Computed properties of BeMgGe2N4 (Ama2)

BeMgGe2N4 was derived from BeZnGe2N4 (I-4) by rearranging the Be and Ge atoms into a pattern of space group Ama2, then replacing Zn by Mg.

HSE06: hybrid DFT (VASP), gave the structure
r2SCAN: meta-GGA DFT (VASP), relaxed for itself
SevenNet-0: machine-learned potential, relaxed for itself

Computing times, on virtual CPUs of a shared Intel Xeon server
Method | k-points | One run
HSE06 (VASP) | 3×3×3 | not given
r2SCAN (VASP) | 5×5×4 | not given
SCAN (GPAW) | 5×5×4 | 4.7 min on 6 CPUs
PBE0 (VASP) | 3×3×3 | not given
SevenNet-0 | n/a | under 1 s on 1 CPU
One run is the wall time to compute the 16-atom cell from scratch, at fixed geometry with those k-points, plus any analysis of its bands, orbitals and charges, which differs between methods. Semilocal runs correct the energies, forces and stresses of HSE06 (VASP) for a coarse k-mesh, and a single run's time leaves them out.

The HSE06 k-mesh is coarse, which can put its gap about 0.05 eV off.

data_BeMgGe2N4
_symmetry_space_group_name_H-M 'Ama2'
_symmetry_Int_Tables_number 40
_cell_length_a 6.219
_cell_length_b 6.246
_cell_length_c 8.604
_cell_angle_alpha 90
_cell_angle_beta 90
_cell_angle_gamma 90
loop_
_atom_site_label
_atom_site_fract_x
_atom_site_fract_y
_atom_site_fract_z
Be1 0 0 0.508
Ge1 0 0 0.9941
N1 0.0171 0.2467 0.3845
N2 0.25 0.4849 0.111
N3 0.25 0.0181 0.1201
Mg1 0.25 0.2463 0.7491
Ge2 0.25 0.2661 0.2486

Band gap (eV): HSE06 gives 3.16, r2SCAN gives 2.20
Formation energy (eV/atom): HSE06 gives −0.562, r2SCAN gives −0.650, SevenNet-0 gives −0.535
Volume per atom (Å³): HSE06 gives 10.44, r2SCAN gives 10.53, SevenNet-0 gives 10.71
Bulk modulus (GPa): SevenNet-0 gives 163
Harmonic-mean electron mass (m_e): HSE06 gives 0.270, r2SCAN gives 0.251
Harmonic-mean hole mass (m_e): HSE06 gives 0.89, r2SCAN gives 0.91

In HSE06 the gap is direct in this ordered cell; the valence edge is mainly N p; the conduction edge is mainly N s and Ge s. In GPAW, PBEsol gives a formation energy of −0.562 eV/atom (while in VASP it gives −0.612 eV/atom).

At 0 K, SevenNet-0 finds no imaginary vibration in a supercell of 64 atoms.